Relaxed structures: V6AlSn

One point defect at a time was put into V6AlSn: Al vacancy; Sn vacancy. The perfect cell has 32 atoms. Its lattice was held, and the atoms relaxed.

V6AlSn (Pm-3), relaxed in r2SCAN+SOC:
{"group": "Pm-3", "cell": {"a": 4.859}, "sites": [["Al", "1a", 0, 0, 0], ["Sn", "1b", 0.5, 0.5, 0.5], ["V", "6g", 0, 0.236, 0.5]]}

A neutral Al vacancy in V6AlSn (Pm-3), 32-atom cell, relaxed in r2SCAN:
{"group": "Im-3", "cell": {"a": 9.722}, "sites": [["Al", "6b", 0, 0, 0.5], ["Sn", "8c", 0.25, 0.25, 0.25], ["V", "24g", 0, 0.1076, 0.2518], ["V", "24g", 0, 0.3786, 0.25]]}

A neutral Al vacancy in V6AlSn (Pm-3), 32-atom cell, relaxed in PBEsol:
{"group": "Im-3", "cell": {"a": 9.656}, "sites": [["Al", "6b", 0, 0, 0.5], ["Sn", "8c", 0.25, 0.25, 0.25], ["V", "24g", 0, 0.1084, 0.2504], ["V", "24g", 0, 0.3789, 0.2501]]}

A neutral Al vacancy in V6AlSn (Pm-3), 32-atom cell, relaxed in r2SCAN+SOC:
{"group": "Im-3", "cell": {"a": 9.719}, "sites": [["Al", "6b", 0, 0, 0.5], ["Sn", "8c", 0.25, 0.25, 0.25], ["V", "24g", 0, 0.1065, 0.2502], ["V", "24g", 0, 0.3791, 0.2509]]}

A neutral Sn vacancy in V6AlSn (Pm-3), 32-atom cell, relaxed in r2SCAN:
{"group": "Im-3", "cell": {"a": 9.722}, "sites": [["Al", "8c", 0.25, 0.25, 0.25], ["Sn", "6b", 0, 0, 0.5], ["V", "24g", 0, 0.2421, 0.1265], ["V", "24g", 0, 0.2504, 0.3664]]}

A neutral Sn vacancy in V6AlSn (Pm-3), 32-atom cell, relaxed in PBEsol:
{"group": "Im-3", "cell": {"a": 9.656}, "sites": [["Al", "8c", 0.25, 0.25, 0.25], ["Sn", "6b", 0, 0, 0.5], ["V", "24g", 0, 0.2414, 0.1283], ["V", "24g", 0, 0.2502, 0.3663]]}

A neutral Sn vacancy in V6AlSn (Pm-3), 32-atom cell, relaxed in r2SCAN+SOC:
{"group": "Im-3", "cell": {"a": 9.719}, "sites": [["Al", "8c", 0.25, 0.25, 0.25], ["Sn", "6b", 0, 0, 0.5], ["V", "24g", 0, 0.2421, 0.1261], ["V", "24g", 0, 0.2504, 0.3668]]}
